Relaxed structures: ZrTi3N4

In ZrTi3N4, every Ti atom was replaced by Mo, Hf or W. Each began in the structure of ZrTi3N4, and the atoms and the lattice relaxed within its symmetry.

ZrHf3N4 (C2/m), held on the lattice of ZrTi3N4, relaxed in PBEsol:
{"group": "C2/m", "cell": {"a": 10.07, "b": 3.038, "c": 5.288, "beta": 99.98}, "sites": [["Hf", "2d", 0, 0.5, 0.5], ["Hf", "4i", 0.2483, 0.5, 0.2479], ["N", "4i", 0.1262, 0, 0.3802], ["N", "4i", 0.1271, 0.5, 0.8709], ["Zr", "2a", 0, 0, 0]]}
